Trigonal RbAlSe2O8 from first principles

The starting structure is a calculated one from the Materials Cloud three-dimensional crystals database, as copied in the data set Massive Atomic Diversity.

The geometry is from r2SCAN (VASP, 520 eV cutoff) under symmetry constraints. Single-point runs followed with the hybrid HSE06 (VASP). Values from PBEsol (Quantum ESPRESSO) and the machine-learned potential SevenNet-l3i5 follow a separate relaxation.

Computing times, on virtual CPUs of a shared AMD EPYC server
Method | k-points | One run
r2SCAN (VASP) | 5×5×3 | not given
r2SCAN (GPAW) | 5×5×3 | 6 min on 6 CPUs
PBEsol (Quantum ESPRESSO) | 5×5×3 | not given
mBJ (VASP) | 5×5×3 | not given
B1WC (VASP) | 3×3×2 | not given
HSE06 (VASP) | 4×4×3 | not given
HSE06+BSE (VASP) | 6×6×4 | not given
SevenNet-l3i5 | n/a | under 1 s on 1 CPU
One run is the wall time to compute the 12-atom cell from scratch, at fixed geometry with those k-points, plus any analysis of its bands, orbitals and charges, which differs between methods. Semilocal runs correct the energies, forces and stresses of HSE06 (VASP) for a coarse k-mesh, and a single run's time leaves them out. The time of a method with +BSE in its name includes its semilocal bands and screening, but not the run whose gap it borrows.

A machine-learned potential finds that this structure, once disturbed, distorts and gains at least 55 meV per atom. The HSE06 k-mesh is coarse, which can put its gap about 0.05 eV off.

{"space_group": "P-3m1 (No. 164)", "abc_angstrom": [5.262, 5.262, 7.945], "angles": [90, 90, 120], "sites": [["O", "2d", 0.3333, 0.6667, 0.0851], ["O", "6i", 0.1625, 0.3251, 0.3548], ["Al", "1b", 0, 0, 0.5], ["Se", "2d", 0.3333, 0.6667, 0.2887], ["Rb", "1a", 0, 0, 0]]}

Property | r2SCAN | HSE06 | PBEsol | SevenNet-l3i5
Band gap (eV) | 3.78 | 5.08 | 2.95 | n/a
Formation energy (eV/atom) | −1.475 | n/a | −1.389 | −1.303
Volume per atom (Å³) | 15.88 | n/a | 16.10 | 16.94
Harmonic-mean electron mass (m_e) | 0.499 | 0.478 | 0.491 | n/a
Highest TO phonon at Γ (cm⁻¹) | n/a | n/a | 999 | 960

In r2SCAN the gap is nearly direct; the valence edge is mainly O p; the conduction edge is mainly O p, Se s and O s. TASK in the program GPAW has no result, as it didn't converge within the allowed steps. Excitons were added by the Bethe-Salpeter equation (HSE06+BSE, in VASP), on PBEsol bands moved rigidly to the gap of HSE06. In tests, such excitons' binding energies lay up to 35% above those of published calculations. The ions are held still. In a polar crystal their screening weakens the real binding, at times severalfold if it is well under 1 eV. The equation's k-mesh and limited bands can put its refractive index 5% off, or 10% near the absorption edge. HSE06's gap is often 1 to 3 eV too narrow in a wide-gap crystal, and about 1 eV in a thin film, which puts the excitons too low by as much, and an index up to 15% too high. In HSE06+BSE, the lowest direct exciton's binding energy is 1.66 eV and the mean refractive index at 589 nm is 1.70. The binding energy counts from the smallest direct gap, and that exciton is dark or weak.

At 0 K, PBEsol finds it unstable, with imaginary vibration at the zone centre (down to 148i cm⁻¹).